Relaxed structures: GaAlO3

In GaAlO3, one O atom in 24 (site 2 of 2) was replaced by N or Cl. All runs used one cell of 40 atoms, in which the atoms and the lattice relaxed.

N substituting for O (site 2 of 2) in GaAlO3 (R3), 1 in 24, spin-polarized, relaxed in PBEsol (VASP):
40
Lattice="4.9426 -2.8521 4.6214 0.0075 5.694 4.6074 -4.8955 -2.8336 4.583" pbc="T T T"
Al -0.013 -0.003 0.056
O -0.954 -1.531 3.608
O 1.826 -0.071 3.619
O -0.829 1.6 3.622
Ga 0.019 -0.006 4.14
Al 0.002 -2.843 4.704
Al -2.427 1.421 4.671
Al 2.485 1.424 4.657
Al 2.473 -1.42 4.943
Al -2.444 -1.418 4.952
Al 0.019 2.843 4.961
O 3.298 -2.936 5.644
O -4.174 -1.374 5.62
O -1.536 0.043 5.623
O 0.862 1.343 5.65
O 0.923 4.318 5.617
O -1.61 -2.874 5.686
O 0.763 -1.368 5.654
O 3.372 0.042 5.654
O -1.685 2.879 5.674
Ga 0.011 0.014 6.877
Ga 4.918 -0.037 6.874
N -0.66 1.397 8.146
O -0.936 -4.381 8.198
O 1.855 -2.912 8.227
O -0.781 -1.252 8.239
O -3.415 -0.126 8.19
O 4.29 1.339 8.236
O 1.642 3.044 8.216
O -3.308 3.074 8.199
O 1.55 -0.128 8.26
Ga -2.479 1.447 8.56
Ga 0.045 -2.867 8.71
Ga 2.476 1.438 8.722
Al 0.103 -0.042 9.607
O -1.635 0.079 10.198
O 0.894 -1.53 10.297
O 0.941 1.471 10.261
Ga -2.416 1.466 11.409
Ga 2.522 1.438 11.471

Cl substituting for O (site 2 of 2) in GaAlO3 (R3), 1 in 24, relaxed in PBEsol (VASP):
40
Lattice="4.9291 -2.8144 4.6413 -0.0441 5.8583 4.8294 -4.9638 -2.7838 4.6971" pbc="T T T"
Al -0.025 0.006 0.091
O 1.799 -0.015 3.719
O -0.924 1.759 3.728
O -0.963 -1.431 3.776
Ga -0.039 0.157 4.139
Al -2.502 1.513 4.828
Al 2.442 1.511 4.758
Al 0.026 -2.699 4.913
Al 2.502 -1.367 5.041
Al -2.501 -1.332 5.048
Al -0.068 2.954 5.078
O 3.307 -2.889 5.744
O 3.373 0.137 5.735
O 0.801 1.384 5.72
O -1.664 -2.87 5.76
O -4.223 -1.298 5.801
O -1.557 0.105 5.764
O -1.81 3.061 5.756
O 0.865 -1.419 5.876
O 0.838 4.418 5.875
Ga 0.071 -0.108 6.932
Ga -2.497 -4.177 7.026
Cl -0.819 1.83 7.96
O -1.014 -4.269 8.39
O 1.778 -2.783 8.402
O -0.867 -1.08 8.439
O 1.391 0.053 8.444
O 4.253 1.551 8.44
O -3.532 0.056 8.462
O 1.584 3.25 8.558
O -3.409 3.291 8.579
Ga -0.036 -2.741 8.93
Ga 2.424 1.586 8.953
Ga -2.707 1.617 9.16
Al -0.007 0.08 9.852
O -1.762 0.273 10.406
O 0.825 -1.379 10.514
O 0.768 1.63 10.479
Ga -0.041 -2.687 11.688
Ga 2.387 1.665 11.762
